Crystal record: CsKTeF6 (P312)

This crystal was built from CsKSeF6 (P312) by replacing Se by Te.

Structure relaxed by HSE06 in the program VASP. Relaxed separately: r2SCAN (VASP) and the machine-learned potential SevenNet-l3i5.

Computing times, on virtual CPUs of a shared Intel Xeon server
Method | k-points | One run
HSE06 (VASP) | 2×2×2 | not given
r2SCAN (VASP) | 4×4×4 | not given
MS2 (GPAW) | 4×4×4 | 5.4 min on 6 CPUs
DD-RSH-CAM (VASP) | 3×3×2 | not given
HSE06+BSE (VASP) | 5×5×5 | not given
SevenNet-l3i5 | n/a | under 1 s on 1 CPU
One run is the wall time to compute the 9-atom cell from scratch, at fixed geometry with those k-points, plus any analysis of its bands, orbitals and charges, which differs between methods. One run of DD-RSH-CAM (VASP) leaves out the run for its permittivity. Semilocal runs correct the energies, forces and stresses of HSE06 (VASP) for a coarse k-mesh, and a single run's time leaves them out. The time of a method with +BSE in its name includes its semilocal bands and screening, but not the run whose gap it borrows.

A machine-learned potential finds that this structure, once disturbed, distorts and gains at least 6 meV per atom. Spin-orbit coupling is left out of the properties listed below, though the crystal holds Te. Optical values are for the mean permittivity over polarisations, from direct transitions, broadened by 0.1 eV or more, and lack excitons, local fields and phonons. They have a k-mesh of their own (6×6×6), which can leave them a few per cent off. For HSE06 they come from its own bands, often on a coarser mesh. The onset of absorption is not the band gap. In tests on known crystals, it was typically 23% too low in PBEsol and 8% too low in r2SCAN, but 9% too high with the hybrid HSE06. In tests on transparent crystals, the index at 589 nm was typically 11% too high in PBEsol and 6% too high in r2SCAN, and 3 or 4% off with the hybrid HSE06. The HSE06 k-mesh is coarse, which can put its gap about 0.1 eV off.

data_CsKTeF6
_symmetry_space_group_name_H-M 'P312'
_symmetry_Int_Tables_number 149
_cell_length_a 6.549
_cell_length_b 6.549
_cell_length_c 5.893
_cell_angle_alpha 90
_cell_angle_beta 90
_cell_angle_gamma 120
loop_
_atom_site_label
_atom_site_fract_x
_atom_site_fract_y
_atom_site_fract_z
F1 0.6575 0.0654 0.3047
K1 0.3333 0.6667 0.5
Te1 0.6667 0.3333 0.5
Cs1 0 0 0

Cs has 6 F at 3.07 Å; K has 6 F at 2.67 Å; Te has 6 F at 2.07 Å.

Band gap (eV): HSE06 gives 5.37, r2SCAN gives 4.51
Formation energy (eV/atom): HSE06 gives −2.506, r2SCAN gives −2.610, SevenNet-l3i5 gives −2.538
Volume per atom (Å³): HSE06 gives 24.32, r2SCAN gives 23.65, SevenNet-l3i5 gives 24.38
Onset of strong absorption (10 per μm), in eV: HSE06 gives 5.53, r2SCAN gives 4.65
Reflectance at 589 nm (%): HSE06 gives 3.6, r2SCAN gives 4.7
Refractive index at 589 nm: HSE06 gives 1.47, r2SCAN gives 1.55

In HSE06 the gap is nearly direct; the conduction edge is mainly Te p and F p. The hybrid DD-RSH-CAM in the program VASP disagrees on the band gap, giving 8.42 eV. Local-orbital PBEsol+D3(BJ) in the program SIESTA disagrees on the volume per atom, giving 20.32 Å³. Excitons were added by the Bethe-Salpeter equation (HSE06+BSE, in VASP), on PBEsol bands moved rigidly to the gap of HSE06. In tests, such excitons' binding energies lay up to 35% above those of published calculations. The ions are held still. In a polar crystal their screening weakens the real binding, at times severalfold if it is well under 1 eV. The equation's k-mesh and limited bands can put its refractive index 5% off, or 10% near the absorption edge. HSE06's gap is often 1 to 3 eV too narrow in a wide-gap crystal, and about 1 eV in a thin film, which puts the excitons too low by as much, and an index up to 15% too high. In HSE06+BSE, the lowest direct exciton's binding energy is 2.19 eV, the lowest bright exciton's energy is 3.22 eV, the onset of strong absorption is 3.16 eV and the mean refractive index at 589 nm is 1.61. The binding energy counts from the smallest direct gap, and that exciton is bright.

At 0 K, SevenNet-l3i5 finds a vibration that is very soft or unstable.